Relaxed structures: AgInSn2

In AgInSn2, every Sn atom was replaced by Sb, Pb or Bi. Each began in the structure of AgInSn2, and the atoms and the lattice relaxed within its symmetry.

AgInSn2 (P-6m2), relaxed in SCAN (VASP):
{"group": "P-6m2", "cell": {"a": 4.502, "c": 11.694}, "sites": [["Ag", "2g", 0, 0, 0.3822], ["In", "2g", 0, 0, 0.1359], ["Sn", "1e", "2/3", "1/3", 0], ["Sn", "1f", "2/3", "1/3", 0.5], ["Sn", "2h", "1/3", "2/3", 0.2825]]}

AgInSn2 (P-6m2), relaxed in LDA (CP2K):
{"group": "P-6m2", "cell": {"a": 4.385, "c": 11.868}, "sites": [["Ag", "2g", 0, 0, 0.384], ["In", "2g", 0, 0, 0.1385], ["Sn", "1e", "2/3", "1/3", 0], ["Sn", "1f", "2/3", "1/3", 0.5], ["Sn", "2h", "1/3", "2/3", 0.2834]]}

AgInSb2 (P-6m2), relaxed in PBEsol (GPAW):
{"group": "P-6m2", "cell": {"a": 4.392, "c": 12.247}, "sites": [["Ag", "2g", 0, 0, 0.3845], ["In", "2g", 0, 0, 0.1375], ["Sb", "1e", "2/3", "1/3", 0], ["Sb", "1f", "2/3", "1/3", 0.5], ["Sb", "2h", "1/3", "2/3", 0.2883]]}

AgInSb2 (P-6m2), relaxed in SCAN (VASP):
{"group": "P-6m2", "cell": {"a": 4.409, "c": 12.339}, "sites": [["Ag", "2g", 0, 0, 0.3841], ["In", "2g", 0, 0, 0.1376], ["Sb", "1e", "2/3", "1/3", 0], ["Sb", "1f", "2/3", "1/3", 0.5], ["Sb", "2h", "1/3", "2/3", 0.2877]]}

AgInSb2 (P-6m2), relaxed in LDA (CP2K):
{"group": "P-6m2", "cell": {"a": 4.376, "c": 12.225}, "sites": [["Ag", "2g", 0, 0, 0.3846], ["In", "2g", 0, 0, 0.1374], ["Sb", "1e", "2/3", "1/3", 0], ["Sb", "1f", "2/3", "1/3", 0.5], ["Sb", "2h", "1/3", "2/3", 0.2867]]}

AgInPb2 (P-6m2), unstable to distortion according to a learned potential, relaxed in PBEsol (GPAW):
{"group": "P-6m2", "cell": {"a": 4.707, "c": 11.322}, "sites": [["Ag", "2g", 0, 0, 0.3803], ["In", "2g", 0, 0, 0.134], ["Pb", "1e", "2/3", "1/3", 0], ["Pb", "1f", "2/3", "1/3", 0.5], ["Pb", "2h", "1/3", "2/3", 0.2776]]}

AgInPb2 (P-6m2), unstable to distortion according to a learned potential, relaxed in SCAN (VASP):
{"group": "P-6m2", "cell": {"a": 4.725, "c": 11.441}, "sites": [["Ag", "2g", 0, 0, 0.3812], ["In", "2g", 0, 0, 0.134], ["Pb", "1e", "2/3", "1/3", 0], ["Pb", "1f", "2/3", "1/3", 0.5], ["Pb", "2h", "1/3", "2/3", 0.2769]]}

AgInPb2 (P-6m2), unstable to distortion according to a learned potential, relaxed in LDA (CP2K):
{"group": "P-6m2", "cell": {"a": 4.616, "c": 11.33}, "sites": [["Ag", "2g", 0, 0, 0.3806], ["In", "2g", 0, 0, 0.1345], ["Pb", "1e", "2/3", "1/3", 0], ["Pb", "1f", "2/3", "1/3", 0.5], ["Pb", "2h", "1/3", "2/3", 0.2781]]}

AgInBi2 (P-6m2), unstable to distortion according to a learned potential, relaxed in PBEsol (GPAW):
{"group": "P-6m2", "cell": {"a": 4.571, "c": 12.266}, "sites": [["Ag", "2g", 0, 0, 0.3839], ["Bi", "1e", "2/3", "1/3", 0], ["Bi", "1f", "2/3", "1/3", 0.5], ["Bi", "2h", "1/3", "2/3", 0.2881], ["In", "2g", 0, 0, 0.1381]]}

AgInBi2 (P-6m2), unstable to distortion according to a learned potential, relaxed in SCAN (VASP):
{"group": "P-6m2", "cell": {"a": 4.58, "c": 12.457}, "sites": [["Ag", "2g", 0, 0, 0.3844], ["Bi", "1e", "2/3", "1/3", 0], ["Bi", "1f", "2/3", "1/3", 0.5], ["Bi", "2h", "1/3", "2/3", 0.2864], ["In", "2g", 0, 0, 0.1372]]}

AgInBi2 (P-6m2), unstable to distortion according to a learned potential, relaxed in LDA (CP2K):
{"group": "P-6m2", "cell": {"a": 4.544, "c": 12.179}, "sites": [["Ag", "2g", 0, 0, 0.3838], ["Bi", "1e", "2/3", "1/3", 0], ["Bi", "1f", "2/3", "1/3", 0.5], ["Bi", "2h", "1/3", "2/3", 0.2867], ["In", "2g", 0, 0, 0.138]]}

AgInBi2 (P-6m2), held on the lattice of AgInSn2, relaxed in r2SCAN (VASP):
{"group": "P-6m2", "cell": {"a": 4.517, "c": 11.788}, "sites": [["Ag", "2g", 0, 0, 0.3824], ["Bi", "1e", "2/3", "1/3", 0], ["Bi", "1f", "2/3", "1/3", 0.5], ["Bi", "2h", "1/3", "2/3", 0.281], ["In", "2g", 0, 0, 0.1372]]}

AgInBi2 (P-6m2), held on the lattice of AgInSn2, relaxed in PBEsol (GPAW):
{"group": "P-6m2", "cell": {"a": 4.396, "c": 12.052}, "sites": [["Ag", "2g", 0, 0, 0.3839], ["Bi", "1e", "2/3", "1/3", 0], ["Bi", "1f", "2/3", "1/3", 0.5], ["Bi", "2h", "1/3", "2/3", 0.2811], ["In", "2g", 0, 0, 0.1377]]}

AgInBi2 (P-6m2), held on the lattice of AgInSn2, relaxed in SCAN (VASP):
{"group": "P-6m2", "cell": {"a": 4.502, "c": 11.695}, "sites": [["Ag", "2g", 0, 0, 0.3823], ["Bi", "1e", "2/3", "1/3", 0], ["Bi", "1f", "2/3", "1/3", 0.5], ["Bi", "2h", "1/3", "2/3", 0.2799], ["In", "2g", 0, 0, 0.1376]]}

AgInBi2 (P-6m2), held on the lattice of AgInSn2, relaxed in LDA (CP2K):
{"group": "P-6m2", "cell": {"a": 4.383, "c": 11.876}, "sites": [["Ag", "2g", 0, 0, 0.3833], ["Bi", "1e", "2/3", "1/3", 0], ["Bi", "1f", "2/3", "1/3", 0.5], ["Bi", "2h", "1/3", "2/3", 0.28], ["In", "2g", 0, 0, 0.1374]]}
